Relaxed structures from a DFT study of interstitial P in Al2O3 (R-3c)

They can include metastable forms and reference structures, such as a clean host or a free molecule. Learned potentials proposed many of the starting structures, and made any amorphous part.

A periodic cell (Al76O114P, atomic moments summing to 0.7 μB), relaxed in r2SCAN:
191
Lattice="7.1392 9.6176 4.3319 11.8987 -1.3739 -4.3319 -4.7595 10.9915 -4.3319" pbc="T T T"
O 7.751 8.124 -7.707
O 5.46 9.729 -7.593
O 8.086 11.012 -7.63
Al 7.086 9.628 -6.791
Al 9.742 11.306 -6.43
Al 7.149 6.861 -6.256
Al 4.728 10.998 -6.26
O 8.986 8.717 -5.973
O 11.318 10.95 -5.485
O 8.787 12.644 -5.459
O 8.798 4.13 -5.39
O 6.214 5.485 -5.413
O 10.995 5.466 -5.41
O 4.024 6.75 -5.416
O 1.646 8.356 -5.41
O 6.41 8.357 -5.403
O 3.831 9.611 -5.412
O 1.652 10.882 -5.412
O 6.342 10.925 -5.422
O 4.02 12.483 -5.412
O 6.21 13.749 -5.407
O 10.995 13.771 -5.417
O 8.791 15.076 -5.428
O 8.763 6.519 -5.337
O 11.29 8.308 -5.343
P 8.787 10.029 -5.078
Al 7.13 4.098 -4.573
Al 11.925 4.114 -4.576
Al 4.735 8.224 -4.583
Al -0.01 8.257 -4.566
Al 2.384 12.365 -4.567
Al 7.122 12.385 -4.576
Al 11.937 12.397 -4.565
Al 9.523 16.512 -4.564
Al 9.648 7.908 -4.536
Al 11.899 1.382 -4.1
Al 9.5 5.353 -4.065
Al 4.768 5.491 -4.097
Al 2.382 9.619 -4.091
Al 11.934 9.612 -4.086
Al 4.759 13.749 -4.08
Al 9.517 13.762 -4.098
Al 11.895 17.849 -4.099
Al -2.395 9.66 -4.017
Al 7.037 9.538 -3.913
O 10.243 1.26 -3.261
O 12.632 2.883 -3.267
O 5.683 4.113 -3.261
O 3.116 5.388 -3.259
O 12.636 5.388 -3.252
O 3.297 8.237 -3.253
O -1.557 11.225 -3.334
O 0.95 12.388 -3.27
O 10.435 12.354 -3.269
O -1.616 13.796 -3.335
O 8.052 -0.006 -3.243
O 7.865 2.833 -3.236
O 10.454 4.078 -3.229
O 7.863 5.328 -3.215
O 10.269 6.87 -3.205
O 0.731 6.985 -3.244
O 5.492 6.978 -3.247
O 8.074 8.146 -3.197
O 12.844 8.239 -3.228
O -1.468 8.259 -3.209
O 0.737 9.507 -3.246
O 5.429 9.5 -3.206
O 10.315 9.461 -3.176
O 3.112 11.106 -3.248
O 12.636 11.106 -3.244
O 7.819 11.155 -3.157
O 5.667 12.382 -3.235
O 3.118 13.638 -3.241
O 12.634 13.626 -3.248
O 7.867 13.651 -3.249
O 5.493 15.231 -3.236
O 10.244 15.229 -3.247
O 15.015 15.217 -3.238
O 8.062 16.499 -3.236
O 12.8 16.472 -3.248
O 10.247 17.752 -3.246
Al 9.516 2.722 -2.391
Al 4.764 2.751 -2.427
Al 14.267 2.888 -2.414
Al -2.375 6.83 -2.387
Al 7.133 6.816 -2.375
Al 2.39 6.866 -2.412
Al 11.928 6.859 -2.381
Al 0.043 11.004 -2.415
Al 4.743 11.018 -2.381
Al 9.525 10.993 -2.374
Al 14.281 10.991 -2.402
Al 2.393 15.122 -2.399
Al 7.142 15.124 -2.401
Al 11.896 15.11 -2.408
Al 9.511 19.231 -2.402
Al 4.762 0.004 -1.923
Al 2.398 4.132 -1.935
Al 7.149 4.105 -1.92
Al 11.888 4.129 -1.917
Al 0.032 8.225 -1.924
Al 4.752 8.243 -1.91
Al 9.511 8.228 -1.89
Al 14.283 8.251 -1.921
Al 16.668 12.325 -1.923
Al 2.387 12.384 -1.922
Al 7.135 12.389 -1.903
Al 11.899 12.36 -1.926
Al 0.022 16.506 -1.927
Al 4.766 16.497 -1.91
Al 9.512 16.488 -1.924
O 4.043 1.519 -1.117
O 1.468 2.759 -1.108
O 6.229 2.751 -1.087
O -0.714 4.003 -1.085
O 4.059 4.04 -1.112
O 8.794 4.006 -1.07
O 1.669 5.61 -1.088
O 6.418 5.6 -1.077
O 11.178 5.602 -1.064
O 15.93 5.613 -1.083
O 3.847 6.874 -1.088
O 13.36 6.883 -1.072
O 1.678 8.127 -1.084
O 6.411 8.132 -1.077
O 11.168 8.119 -1.067
O 15.924 8.134 -1.083
O 4.031 9.734 -1.07
O 8.785 9.728 -1.077
O 13.544 9.727 -1.078
O 1.497 10.996 -1.083
O 6.21 10.998 -1.069
O 10.974 10.994 -1.074
O 15.732 10.968 -1.085
O 13.545 12.243 -1.083
O 4.034 12.263 -1.075
O 8.796 12.262 -1.066
O 11.168 13.846 -1.092
O 1.682 13.874 -1.078
O 6.412 13.861 -1.072
O 3.852 15.122 -1.072
O 8.598 15.117 -1.079
O 1.661 16.383 -1.083
O 6.414 16.384 -1.067
O 4.04 17.973 -1.077
O 6.217 19.249 -1.065
O 8.604 6.853 -1.049
Al 2.385 1.378 -0.321
Al 2.375 17.866 -0.265
Al 4.769 5.513 -0.243
Al 9.527 5.488 -0.219
Al 2.391 9.621 -0.234
Al 7.135 9.619 -0.23
Al 11.897 9.614 -0.235
Al 16.658 9.612 -0.244
Al 4.763 13.746 -0.232
Al 9.522 13.745 -0.242
Al 4.805 2.785 0.2
Al 2.386 6.894 0.23
Al 14.277 10.979 0.242
Al 2.398 15.119 0.249
Al 7.143 15.119 0.244
Al 7.154 6.874 0.257
Al 11.895 6.872 0.256
Al 4.761 10.993 0.25
Al 9.52 10.994 0.253
O 5.507 4.253 1.077
O 3.323 5.549 1.074
O 8.068 5.498 1.097
O 5.501 6.768 1.082
O 10.253 6.761 1.099
O 3.119 8.363 1.083
O 7.874 8.36 1.09
O 12.624 8.357 1.092
O 5.683 9.623 1.082
O 10.439 9.616 1.089
O 3.115 10.885 1.09
O 7.87 10.882 1.085
O 12.629 10.877 1.079
O 5.496 12.474 1.087
O 10.251 12.483 1.079
O 3.308 13.732 1.084
O 8.067 13.748 1.081
O 5.497 14.992 1.09
Al 4.762 8.25 1.924
Al 7.152 12.37 1.922
Al 9.521 8.239 1.956
Al 7.134 9.615 2.406
O 6.196 8.241 3.222
O 8.789 9.508 3.241
O 6.411 11.101 3.245

A periodic cell (Al76O114P, charge +2, atomic moments summing to 0.6 μB), relaxed in r2SCAN:
191
Lattice="7.1392 9.6176 4.3319 11.8987 -1.3739 -4.3319 -4.7595 10.9915 -4.3319" pbc="T T T"
O 7.854 8.133 -7.576
O 5.486 9.734 -7.574
O 8.07 10.978 -7.578
Al 7.132 9.614 -6.737
Al 7.111 6.872 -6.267
Al 9.511 10.991 -6.258
Al 4.775 11.002 -6.25
O 8.763 6.743 -5.461
O 8.795 4.235 -5.42
O 6.213 5.491 -5.418
O 4.037 6.753 -5.396
O 1.626 8.347 -5.432
O 6.401 8.356 -5.412
O 3.84 9.619 -5.399
O 8.587 9.618 -5.425
O 1.665 10.886 -5.382
O 6.412 10.878 -5.409
O 11.169 10.874 -5.42
O 4.033 12.476 -5.412
O 8.792 12.477 -5.412
O 6.217 13.718 -5.417
O 10.972 13.743 -5.417
O 8.784 15.019 -5.417
O 11.036 5.554 -5.335
O 11.19 8.273 -5.335
Al 7.118 4.112 -4.576
Al 11.939 4.061 -4.611
Al 0 8.244 -4.553
Al 4.763 8.24 -4.564
Al 9.446 8.239 -4.61
Al 2.389 12.382 -4.569
Al 7.141 12.358 -4.566
Al 11.901 12.389 -4.576
Al 9.583 16.444 -4.524
Al 11.901 1.345 -4.09
Al 9.453 5.442 -4.108
Al 4.763 5.491 -4.093
Al -2.403 9.616 -4.073
Al 2.389 9.638 -4.073
Al 7.112 9.63 -4.09
Al 11.884 9.701 -4.109
Al 4.765 13.73 -4.086
Al 9.514 13.723 -4.09
Al 11.904 17.87 -4.086
Al 11.898 6.87 -3.59
O 12.692 5.27 -3.352
O 10.116 6.982 -3.351
O 12.886 8.357 -3.351
O 12.641 2.819 -3.255
O 7.872 2.863 -3.254
O 5.679 4.12 -3.253
O 10.447 4.106 -3.269
O 3.121 5.368 -3.26
O 7.845 5.377 -3.252
O 8.019 8.252 -3.255
O 10.23 9.508 -3.269
O 12.632 11.127 -3.252
O 0.929 12.384 -3.26
O 10.442 12.36 -3.254
O 12.627 13.63 -3.253
O 14.987 15.222 -3.26
O 8.071 0.007 -3.243
O 10.253 1.26 -3.248
O 0.733 6.984 -3.246
O 5.474 6.982 -3.242
O -1.458 8.238 -3.246
O 3.27 8.243 -3.231
O 0.723 9.508 -3.246
O 5.472 9.505 -3.246
O -1.635 11.076 -3.231
O 3.115 11.114 -3.244
O 7.864 11.099 -3.247
O 5.686 12.365 -3.241
O -1.645 13.615 -3.242
O 3.114 13.636 -3.245
O 7.869 13.615 -3.243
O 5.468 15.22 -3.21
O 10.255 15.206 -3.238
O 8.098 16.416 -3.171
O 12.811 16.488 -3.245
O 10.262 17.735 -3.211
Al 9.515 2.741 -2.405
Al 14.296 2.736 -2.405
Al 4.764 2.762 -2.404
Al 2.395 6.827 -2.424
Al -2.425 6.877 -2.424
Al 7.119 6.86 -2.405
Al 0.029 11.026 -2.424
Al 4.759 10.998 -2.405
Al 9.515 10.998 -2.404
Al 14.279 11.013 -2.405
Al 7.123 15.044 -2.371
Al 2.365 15.11 -2.404
Al 11.908 15.103 -2.405
Al 9.586 19.256 -2.371
Al 11.907 4.043 -1.976
Al 0 8.244 -2.016
Al 9.446 8.275 -1.976
Al 14.342 8.29 -1.976
Al 4.774 0.041 -1.877
Al 2.391 4.096 -1.936
Al 7.136 4.115 -1.928
Al 4.762 8.25 -1.926
Al 7.14 12.346 -1.918
Al 2.396 12.388 -1.936
Al 11.894 12.371 -1.928
Al 16.662 12.36 -1.926
Al 0.007 16.488 -1.929
Al 4.716 16.48 -1.877
Al 9.547 16.453 -1.877
P 11.898 6.869 -1.346
O 4.031 1.494 -1.064
O 1.461 2.739 -1.08
O 6.218 2.75 -1.087
O -0.726 4.002 -1.093
O 4.036 4.01 -1.086
O 8.779 3.998 -1.077
O 1.677 5.592 -1.13
O 6.415 5.609 -1.085
O 15.945 5.603 -1.077
O 3.832 6.873 -1.089
O 8.615 6.866 -1.085
O 6.409 8.13 -1.08
O 15.947 8.142 -1.085
O 4.035 9.736 -1.093
O 8.772 9.739 -1.086
O 13.537 9.715 -1.085
O 1.457 11.022 -1.129
O 6.214 10.991 -1.077
O 10.972 11.007 -1.077
O 15.734 10.993 -1.08
O 13.548 12.249 -1.085
O 4.035 12.261 -1.08
O 8.788 12.252 -1.08
O 6.41 13.848 -1.067
O 11.171 13.849 -1.087
O 1.648 13.857 -1.086
O 3.829 15.11 -1.064
O 8.595 15.097 -1.051
O 1.648 16.375 -1.087
O 6.415 16.401 -1.1
O 4.018 17.982 -1.051
O 6.236 19.218 -1.1
O 11.093 5.424 -1.035
O 13.552 6.895 -1.035
O 1.569 8.155 -1.002
O 11.049 8.289 -1.034
Al 2.411 9.683 -0.278
Al 2.381 1.379 -0.232
Al 4.778 5.482 -0.244
Al 9.449 5.461 -0.192
Al 7.132 9.62 -0.235
Al 16.663 9.622 -0.235
Al 11.903 9.695 -0.192
Al 4.754 13.738 -0.232
Al 9.529 13.723 -0.237
Al 2.36 17.861 -0.237
Al 4.762 2.754 0.239
Al 2.458 6.84 0.223
Al 7.127 6.882 0.242
Al 4.783 11.008 0.242
Al 9.508 10.991 0.246
Al 14.295 10.996 0.242
Al 2.373 15.112 0.239
Al 7.152 15.094 0.259
Al 11.898 6.869 1.016
O 5.491 4.232 1.079
O 3.319 5.48 1.08
O 8.04 5.499 1.094
O 5.483 6.76 1.077
O 3.118 8.369 1.063
O 7.857 8.36 1.089
O 5.68 9.623 1.084
O 10.446 9.637 1.122
O 3.136 10.912 1.077
O 7.864 10.876 1.09
O 12.64 10.896 1.094
O 5.495 12.491 1.085
O 10.252 12.468 1.087
O 8.067 13.727 1.088
O 3.309 13.751 1.09
O 5.503 15.029 1.1
O 10.167 6.762 1.161
O 12.671 8.422 1.161
Al 4.767 8.244 1.927
Al 7.145 12.361 1.927
Al 9.467 8.292 1.961
Al 7.121 9.626 2.414
O 6.216 8.246 3.251
O 8.787 9.508 3.265
O 6.41 11.105 3.255

A periodic cell (Al76O114P, charge +4, atomic moments summing to 0.7 μB), relaxed in r2SCAN:
191
Lattice="7.1392 9.6176 4.3319 11.8987 -1.3739 -4.3319 -4.7595 10.9915 -4.3319" pbc="T T T"
O 7.84 8.128 -7.572
O 5.473 9.728 -7.577
O 8.075 10.966 -7.586
Al 7.118 9.616 -6.739
Al 7.103 6.874 -6.264
Al 4.77 11.006 -6.257
Al 9.503 10.984 -6.262
O 8.824 4.245 -5.423
O 6.214 5.491 -5.421
O 8.784 6.738 -5.448
O 4.024 6.752 -5.407
O 6.397 8.355 -5.412
O 3.81 9.602 -5.414
O 8.589 9.612 -5.429
O 11.163 10.844 -5.423
O 1.67 10.88 -5.389
O 6.405 10.876 -5.413
O 4.04 12.487 -5.417
O 8.789 12.474 -5.422
O 6.229 13.743 -5.416
O 10.97 13.736 -5.421
O 8.777 15.02 -5.419
O 11.091 5.588 -5.294
O 11.193 8.209 -5.294
Al 11.944 4.044 -4.6
Al 7.123 4.115 -4.578
Al 4.753 8.233 -4.575
Al 9.429 8.242 -4.599
Al 2.395 12.398 -4.577
Al 7.139 12.356 -4.571
Al 11.902 12.382 -4.579
Al 0 8.242 -4.464
Al 9.528 16.447 -4.511
Al 11.907 1.338 -4.093
Al 9.454 5.437 -4.086
Al 4.767 5.484 -4.104
Al -2.449 9.613 -4.078
Al 7.104 9.627 -4.092
Al 2.41 9.678 -4.078
Al 11.881 9.702 -4.086
Al 4.765 13.747 -4.094
Al 9.521 13.71 -4.098
Al 11.889 17.861 -4.094
Al 11.898 6.869 -3.974
O 8.075 0.02 -3.251
O 12.653 2.838 -3.266
O 7.886 2.873 -3.26
O 5.687 4.122 -3.259
O 10.469 4.123 -3.252
O 12.679 5.348 -3.296
O 3.121 5.356 -3.267
O 7.845 5.385 -3.254
O 0.734 6.979 -3.254
O 10.19 6.953 -3.297
O -1.461 8.239 -3.254
O 3.234 8.245 -3.251
O 8.03 8.232 -3.265
O 12.825 8.307 -3.296
O 0.726 9.51 -3.254
O 5.459 9.505 -3.254
O 10.235 9.48 -3.251
O -1.62 11.043 -3.252
O 7.863 11.087 -3.25
O 12.639 11.122 -3.255
O 10.444 12.342 -3.26
O 0.938 12.39 -3.267
O 3.117 13.646 -3.253
O 7.878 13.604 -3.251
O 12.625 13.622 -3.26
O 14.977 15.226 -3.267
O 12.799 16.484 -3.253
O 10.263 1.265 -3.25
O 5.456 6.985 -3.248
O 3.119 11.128 -3.24
O 5.689 12.378 -3.245
O -1.64 13.598 -3.248
O 5.486 15.242 -3.248
O 10.243 15.2 -3.242
O 8.062 16.444 -3.208
O 10.234 17.738 -3.247
Al 7.138 17.861 -2.601
Al 9.525 2.744 -2.407
Al 14.308 2.721 -2.41
Al 4.772 2.768 -2.417
Al 2.418 6.803 -2.442
Al -2.456 6.869 -2.442
Al 7.102 6.856 -2.41
Al 4.768 11.008 -2.407
Al 9.514 10.987 -2.407
Al 14.286 11.03 -2.41
Al 0.037 11.056 -2.441
Al 7.132 15.037 -2.424
Al 2.355 15.113 -2.417
Al 11.91 15.092 -2.417
Al 9.587 19.266 -2.424
Al -0.001 8.243 -2.067
Al 11.927 4.039 -1.978
Al 9.433 8.259 -1.978
Al 14.335 8.309 -1.977
Al 4.803 0.063 -1.909
Al 2.393 4.087 -1.933
Al 7.15 4.124 -1.927
Al 4.761 8.259 -1.93
Al 7.146 12.348 -1.925
Al 2.401 12.393 -1.933
Al 11.895 12.355 -1.927
Al 16.671 12.355 -1.93
Al 9.552 16.417 -1.909
Al -0.008 16.495 -1.927
Al 4.682 16.493 -1.91
P 11.898 6.869 -1.522
O 6.439 16.506 -1.202
O 8.663 17.932 -1.2
O 6.315 19.143 -1.201
O 4.038 1.482 -1.075
O 1.463 2.735 -1.08
O 6.224 2.756 -1.095
O -0.722 4.006 -1.097
O 4.035 4.009 -1.089
O 8.811 4.034 -1.087
O 1.671 5.611 -1.116
O 6.41 5.614 -1.089
O 15.898 5.613 -1.086
O 3.809 6.892 -1.091
O 8.619 6.87 -1.088
O 6.409 8.134 -1.09
O 15.919 8.14 -1.083
O 4.029 9.737 -1.097
O 8.788 9.716 -1.083
O 13.539 9.708 -1.087
O 1.443 11.007 -1.116
O 6.216 10.996 -1.082
O 10.987 10.96 -1.086
O 15.738 10.991 -1.09
O 8.795 12.24 -1.085
O 13.556 12.249 -1.089
O 4.037 12.264 -1.08
O 11.174 13.84 -1.095
O 1.649 13.855 -1.089
O 6.411 13.881 -1.082
O 3.835 15.121 -1.075
O 8.586 15.095 -1.057
O 1.64 16.377 -1.095
O 4.02 17.989 -1.057
O 11.194 5.573 -1.049
O 13.372 6.907 -1.048
O 11.128 8.126 -1.048
O 1.511 8.184 -0.961
Al 2.423 9.695 -0.267
Al 2.391 1.373 -0.243
Al 4.772 5.484 -0.246
Al 9.479 5.507 -0.18
Al 7.131 9.621 -0.239
Al 11.928 9.645 -0.179
Al 16.665 9.621 -0.239
Al 4.753 13.749 -0.244
Al 9.54 13.708 -0.245
Al 2.343 17.857 -0.245
Al 4.765 2.759 0.228
Al 2.462 6.842 0.246
Al 7.112 6.881 0.234
Al 4.785 11.016 0.239
Al 9.523 10.982 0.238
Al 14.302 11.007 0.235
Al 2.366 15.112 0.228
Al 7.177 15.053 0.255
O 5.484 4.237 1.072
O 3.312 5.475 1.077
O 8.042 5.511 1.09
O 5.466 6.766 1.072
O 10.21 6.778 1.122
O 3.092 8.378 1.081
O 7.842 8.356 1.081
O 12.664 8.377 1.124
O 5.67 9.629 1.082
O 10.457 9.61 1.084
O 3.113 10.912 1.067
O 7.875 10.866 1.087
O 12.65 10.888 1.09
O 5.502 12.501 1.078
O 10.26 12.459 1.079
O 8.078 13.715 1.092
O 3.321 13.764 1.084
O 5.524 15.058 1.08
Al 4.758 8.25 1.925
Al 9.457 8.287 1.907
Al 7.149 12.347 1.925
Al 7.12 9.619 2.407
O 6.202 8.246 3.247
O 8.816 9.489 3.249
O 6.415 11.1 3.251

A periodic cell (Al32O48P, charge -1), relaxed in r2SCAN:
81
Lattice="-4.7595 -8.2436 0 -9.5189 0 0 -4.7595 -2.7479 -8.6638" pbc="T T T"
Al -14.252 -8.268 -8.454
Al -7.163 -4.087 -8.465
Al -9.529 -8.236 -8.433
Al -11.946 -4.233 -8.433
O -13.345 -9.641 -7.584
O -8.591 -9.639 -7.559
O -11.2 -8.37 -7.605
O -13.58 -6.774 -7.608
O -11.053 -5.5 -7.57
O -6.267 -5.516 -7.644
O -13.598 -4.265 -7.6
O -8.797 -4.223 -7.606
O -6.418 -2.646 -7.594
O -15.81 -8.513 -7.51
O -11.166 -2.776 -7.537
O -9.051 -6.703 -7.369
Al -7.252 -6.965 -7.017
Al -11.931 -6.888 -6.755
Al -4.771 -2.762 -6.765
Al -9.502 -2.77 -6.734
Al -11.91 -9.621 -6.286
Al -14.342 -5.521 -6.287
Al -16.667 -9.623 -6.22
Al -9.58 -5.487 -6.18
O -7.896 -8.129 -5.469
O -15.226 -6.876 -5.453
O -5.527 -4.01 -5.459
O -15.016 -9.75 -5.402
O -10.271 -9.722 -5.434
O -12.659 -8.154 -5.449
O -10.517 -6.911 -5.421
O -12.683 -5.613 -5.45
O -7.908 -5.574 -5.417
O -10.258 -3.971 -5.438
O -12.835 -2.75 -5.445
O -8.069 -2.738 -5.431
Al -14.303 -8.242 -4.609
Al -9.542 -8.225 -4.605
Al -11.929 -4.139 -4.601
Al -7.169 -4.112 -4.606
Al -7.167 -6.853 -4.219
Al -11.903 -6.864 -4.137
Al -9.53 -2.734 -4.101
Al -4.792 -2.707 -4.145
O -11.021 -5.368 -3.509
O -3.882 -4.038 -3.35
O -6.235 -8.214 -3.312
O -13.577 -7.002 -3.316
O -8.792 -6.982 -3.303
O -6.469 -5.366 -3.31
O -8.603 -4.094 -3.269
O -11.184 -2.796 -3.266
O -6.424 -2.85 -3.275
O -8.804 -1.26 -3.254
O -4.049 -1.221 -3.311
O -11.007 -8.234 -3.238
Al -9.534 -5.501 -2.465
Al -4.875 -5.422 -2.539
Al -2.398 -1.269 -2.453
Al -7.153 -1.389 -2.415
Al -9.507 -8.273 -1.962
Al -14.286 -8.223 -1.926
Al -7.175 -4.12 -1.948
Al -11.845 -3.858 -1.914
P -12.599 -5.793 -1.42
O -10.191 -4.218 -1.151
O -3.17 -2.436 -1.174
O -12.643 -8.508 -1.054
O -7.863 -8.31 -1.126
O -5.596 -6.802 -1.111
O -8.061 -5.485 -1.11
O -5.519 -4.222 -1.105
O -7.886 -2.683 -1.093
O -10.447 -1.37 -1.114
O -5.694 -1.396 -1.099
O -10.1 -6.846 -1.039
Al -7.169 -6.861 -0.263
O -3.038 -4.569 -0.259
Al -9.537 -2.753 -0.265
Al -4.77 -2.759 -0.212
Al -11.707 -7.158 -0.124

A periodic cell (Al76O114P, charge +5), relaxed in r2SCAN:
191
Lattice="7.1392 9.6176 4.3319 11.8987 -1.3739 -4.3319 -4.7595 10.9915 -4.3319" pbc="T T T"
O 7.874 8.124 -7.561
O 5.485 9.731 -7.581
O 8.07 10.991 -7.588
Al 7.126 9.622 -6.753
Al 7.123 6.87 -6.259
Al 4.766 10.997 -6.254
Al 9.507 11.014 -6.282
O 8.832 4.244 -5.416
O 6.23 5.492 -5.414
O 8.853 6.737 -5.373
O 4.037 6.755 -5.41
O 1.661 8.356 -5.447
O 6.43 8.351 -5.402
O 3.844 9.612 -5.417
O 8.579 9.657 -5.438
O 11.16 10.839 -5.416
O 1.664 10.886 -5.411
O 6.407 10.881 -5.417
O 4.035 12.483 -5.416
O 8.783 12.494 -5.43
O 6.216 13.733 -5.415
O 10.967 13.744 -5.417
O 8.776 15.033 -5.433
O 11.126 5.574 -5.33
O 11.164 8.188 -5.33
Al 0.001 8.244 -4.73
Al 11.886 3.983 -4.642
Al 7.119 4.108 -4.579
Al 4.768 8.237 -4.584
Al 9.407 8.325 -4.641
Al 2.39 12.377 -4.576
Al 7.139 12.354 -4.566
Al 11.898 12.391 -4.579
Al 9.559 16.431 -4.529
Al 11.9 6.87 -4.291
Al 11.9 1.335 -4.097
Al 9.453 5.405 -4.078
Al 4.769 5.484 -4.098
Al -2.404 9.627 -4.112
Al 2.402 9.635 -4.112
Al 7.107 9.636 -4.097
Al 11.855 9.721 -4.078
Al 4.76 13.735 -4.086
Al 9.518 13.714 -4.083
Al 11.904 17.863 -4.086
O 8.07 0.007 -3.255
O 10.261 1.27 -3.253
O 7.89 2.874 -3.263
O 12.643 2.918 -3.271
O 5.695 4.122 -3.251
O 10.497 4.134 -3.258
O 0.766 6.98 -3.3
O -1.477 8.213 -3.3
O 8.106 8.202 -3.271
O 0.712 9.539 -3.3
O 5.485 9.499 -3.256
O 10.232 9.453 -3.258
O 7.87 11.088 -3.253
O 10.445 12.34 -3.263
O 7.871 13.617 -3.256
O 12.623 13.618 -3.251
O 5.498 15.247 -3.283
O 10.225 17.746 -3.282
O 3.119 5.362 -3.244
O 7.872 5.387 -3.24
O 5.479 6.978 -3.248
O 3.27 8.251 -3.228
O -1.64 11.071 -3.228
O 3.1 11.103 -3.229
O 12.63 11.1 -3.24
O 0.937 12.385 -3.244
O 5.686 12.369 -3.249
O -1.642 13.62 -3.248
O 3.115 13.635 -3.249
O 10.247 15.208 -3.248
O 14.984 15.227 -3.244
O 8.074 16.459 -3.226
O 12.812 16.489 -3.249
O 12.611 5.651 -3.094
O 10.487 6.864 -3.095
O 12.601 8.096 -3.095
Al 2.421 6.823 -2.46
Al -2.44 6.858 -2.46
Al 0.021 11.05 -2.46
Al 9.516 2.729 -2.4
Al 14.304 2.739 -2.403
Al 4.765 2.759 -2.409
Al 7.12 6.852 -2.402
Al 4.771 11.001 -2.421
Al 9.506 11.004 -2.4
Al 14.275 11.017 -2.403
Al 2.369 15.111 -2.409
Al 7.131 15.072 -2.404
Al 11.907 15.105 -2.409
Al 9.56 19.248 -2.404
Al 0.001 8.244 -2.275
P 11.9 6.868 -1.971
Al 4.786 8.244 -1.95
Al 16.647 12.343 -1.951
Al 4.774 0.03 -1.902
Al 11.903 4.031 -1.915
Al 2.389 4.107 -1.927
Al 7.14 4.114 -1.922
Al 9.441 8.285 -1.915
Al 14.355 8.292 -1.915
Al 2.389 12.38 -1.927
Al 7.142 12.357 -1.922
Al 11.893 12.37 -1.922
Al 0.008 16.491 -1.922
Al 4.727 16.484 -1.902
Al 9.539 16.46 -1.902
O 4.032 1.491 -1.079
O 1.452 2.766 -1.071
O 6.22 2.753 -1.084
O -0.753 3.974 -1.106
O 4.029 4.022 -1.082
O 8.812 4.025 -1.102
O 6.421 5.614 -1.085
O 15.907 5.618 -1.102
O 11.248 5.655 -1.071
O 3.809 6.899 -1.085
O 8.632 6.867 -1.101
O 13.277 6.912 -1.071
O 11.175 8.04 -1.071
O 6.43 8.13 -1.098
O 15.936 8.133 -1.083
O 4.075 9.726 -1.106
O 8.788 9.733 -1.083
O 13.531 9.701 -1.101
O 6.221 10.994 -1.085
O 10.98 10.966 -1.102
O 15.726 10.976 -1.098
O 4.019 12.239 -1.071
O 8.794 12.247 -1.084
O 13.552 12.242 -1.085
O 1.643 13.843 -1.082
O 6.403 13.849 -1.085
O 11.174 13.847 -1.083
O 3.833 15.111 -1.079
O 8.596 15.1 -1.079
O 1.647 16.375 -1.084
O 6.407 16.367 -1.115
O 4.02 17.981 -1.079
O 6.213 19.243 -1.115
O 1.639 5.671 -1.041
O 1.51 8.221 -0.998
O 1.41 10.949 -1.041
Al 2.382 1.384 -0.253
Al 2.508 9.675 -0.309
Al 4.751 13.736 -0.253
Al 4.783 5.485 -0.247
Al 9.452 5.489 -0.197
Al 7.132 9.624 -0.235
Al 16.669 9.622 -0.235
Al 11.929 9.68 -0.197
Al 9.525 13.726 -0.245
Al 2.366 17.864 -0.245
Al 4.767 2.761 0.234
Al 7.119 6.884 0.249
Al 4.793 11.011 0.235
Al 9.517 10.994 0.246
Al 14.302 11.003 0.249
Al 2.366 15.112 0.234
Al 7.145 15.086 0.219
Al 2.493 6.857 0.253
Al 11.899 6.87 0.568
O 10.456 9.599 1.049
O 5.484 4.243 1.081
O 3.299 5.497 1.092
O 8.048 5.505 1.085
O 5.466 6.769 1.069
O 10.218 6.763 1.106
O 3.072 8.396 1.074
O 7.858 8.359 1.076
O 12.647 8.379 1.106
O 5.669 9.624 1.079
O 3.052 10.863 1.06
O 7.87 10.875 1.082
O 12.644 10.887 1.084
O 5.486 12.484 1.076
O 10.252 12.468 1.083
O 8.067 13.748 1.103
O 3.306 13.75 1.084
O 5.512 15.026 1.104
Al 4.778 8.25 1.932
Al 9.488 8.272 1.928
Al 7.143 12.351 1.911
Al 7.133 9.62 2.41
O 6.211 8.244 3.248
O 8.793 9.514 3.247
O 6.412 11.099 3.247
